Crystal record: NbCoCu (Imma)

The starting structure is that of NbCo2 (Fd-3m), with half of the Co replaced by Cu in one ordered arrangement.

Method
PBEsol: plane-wave DFT (VASP), gave the structure
PET-OMat-S: machine-learned potential, relaxed for itself

Computing times, on virtual CPUs of a shared server
Method | k-points | One run
PBEsol (VASP) | 10×10×10 | 3.3 min on 12 CPUs
PET-OMat-S | n/a | under 1 s on 1 CPU
One run is the wall time to compute the 6-atom cell from scratch, at fixed geometry with those k-points, plus any analysis of its bands, orbitals and charges, which differs between methods.

The density of states is a broadened average over interpolated bands, and can be 20% or more from the value at the Fermi level itself. The spins were started parallel, and another order may lie lower. The k-mesh alone can make changes of about 3% in the density of states, so its trend here is hardly resolved.

Properties
Property | PBEsol | PET-OMat-S
Formation energy (eV/atom) | −0.009 | 0.008
Spin moment per atom (μB) | 0.08 | n/a
Volume per atom (Å³) | 12.74 | 13.30
Bulk modulus (GPa) | n/a | 179
Density of states at E_F (states/eV per atom) | 1.29 | n/a

It has no band gap in PBEsol, and the states at the Fermi level are mainly Co d and Nb d.

Stability
At 0 K, PET-OMat-S finds it unstable, with imaginary vibration at the zone centre (down to 31i cm⁻¹).

Structure
data_NbCoCu
_symmetry_space_group_name_H-M 'Imma'
_symmetry_Int_Tables_number 74
_cell_length_a 4.673
_cell_length_b 4.842
_cell_length_c 6.755
_cell_angle_alpha 90
_cell_angle_beta 90
_cell_angle_gamma 90
loop_
_atom_site_label
_atom_site_fract_x
_atom_site_fract_y
_atom_site_fract_z
Co1 0 0 0.5
Cu1 0.25 0.25 0.25
Nb1 0 0.75 0.1268